Relaxed structures: Mn4CoPtNi4

Biaxial strain was applied to Mn4CoPtNi4 in the (001) plane. Positive strain is tensile. Indices refer to the conventional cell of the ordered crystal (P4/m). The atoms and the rest of the lattice relaxed, so that the only stress is the imposed one.

Mn4CoPtNi4 (P4/m), +1% biaxial strain in the (001) plane, spin-polarized, not the ground state, relaxed in PBEsol:
{"group": "P4/m", "cell": {"a": 5.788, "c": 3.501}, "sites": [["Co", "1a", 0, 0, 0], ["Mn", "4j", 0.1885, 0.3782, 0], ["Ni", "4k", 0.0931, 0.704, 0.5], ["Pt", "1d", 0.5, 0.5, 0.5]]}

Mn4CoPtNi4 (P4/m), +2% biaxial strain in the (001) plane, spin-polarized, not the ground state, relaxed in PBEsol:
{"group": "P4/m", "cell": {"a": 5.845, "c": 3.464}, "sites": [["Co", "1a", 0, 0, 0], ["Mn", "4j", 0.1885, 0.3791, 0], ["Ni", "4k", 0.0939, 0.7041, 0.5], ["Pt", "1d", 0.5, 0.5, 0.5]]}

Mn4CoPtNi4 (P4/m), +3% biaxial strain in the (001) plane, spin-polarized, not the ground state, relaxed in PBEsol:
{"group": "P4/m", "cell": {"a": 5.902, "c": 3.425}, "sites": [["Co", "1a", 0, 0, 0], ["Mn", "4j", 0.1884, 0.38, 0], ["Ni", "4k", 0.0947, 0.7041, 0.5], ["Pt", "1d", 0.5, 0.5, 0.5]]}

Mn4CoPtNi4 (P4/m), +3% biaxial strain in the (001) plane, other dimensions held, spin-polarized, not the ground state, relaxed in PBEsol:
{"group": "P4/m", "cell": {"a": 5.902, "c": 3.537}, "sites": [["Co", "1a", 0, 0, 0], ["Mn", "4j", 0.1894, 0.3783, 0], ["Ni", "4k", 0.0936, 0.7046, 0.5], ["Pt", "1d", 0.5, 0.5, 0.5]]}
